Tetragonal YScCuAg from first principles

This crystal was built from YScAuAg (P4mm) by replacing Au by Cu.

The geometry is from r2SCAN (our DFT code, 500 eV cutoff) under symmetry constraints. Values from PBEsol (our DFT code) follow a separate relaxation.

Computing times, on virtual CPUs of a shared Intel Xeon server
Method | k-points | One run
r2SCAN (our DFT code) | 12×12×6 | 1.9 min on 1 CPU
PBEsol (our DFT code) | 12×12×6 | 70 s on 1 CPU
SCAN+rVV10 (VASP) | 12×12×6 | not given
TPSS (VASP) | 12×12×6 | not given
HSE06 (our DFT code) | 10×10×5 | 1.8 min on 4 CPUs
HISS+SOC (our DFT code) | 10×10×5 | 4.4 min on 16 CPUs
One run is the wall time to compute the 4-atom cell from scratch, at fixed geometry with those k-points, plus any analysis of its bands, orbitals and charges, which differs between methods.

The plasma energy is the unscreened one, from the bands' slopes on the Fermi surface, which was sampled on a fine grid of its own, and not on the k-mesh. It is not the plasmon's energy, which is shifted by transitions between bands. Among metals that have been measured, Drude fits to optical data mostly come within 10% of such values for simple and noble metals. They are up to about 40% lower for transition metals and their compounds, and lower still for strongly correlated ones. The mean over directions is a root mean square. The resistivity is only the part that phonons cause in a perfect, ordered crystal, by the Boltzmann equation with harmonic phonons and no thermal expansion. In tests, half of 74 compounds measured 1.1 to 2 times r2SCAN's value, or 1.2 to 2.1 times PBEsol's, in part from their defects. A quarter measured more, carbides often several times as much, and a few about a third less than was computed. The mean over directions is the inverse of the mean conductivity, and is near a polycrystal's value.

The crystal is tetragonal, P4mm (No. 99), with a = 3.402 Å, c = 6.999 Å. Its sites are Sc 1a (0, 0, 0.478); Y 1a (0, 0, 0.010); Ag 1b (1/2, 1/2, 0.716); Cu 1b (1/2, 1/2, 0.277).

Method | Formation energy (eV/atom) | Volume per atom (Å³) | Resistivity from phonons at 300 K (mean over directions), in μΩ cm | Drude plasma energy (mean over directions), in eV
r2SCAN | −0.282 | 20.25 | n/a | 4.21
PBEsol | −0.279 | 19.64 | 30.3 | 4.13

It has no band gap in r2SCAN. It has none in HSE06 or HISS+SOC either.

At 0 K, r2SCAN finds an imaginary vibration in a supercell of 128 atoms, which may only come from too few k-points, though PBEsol finds no imaginary vibration in a supercell of 128 atoms.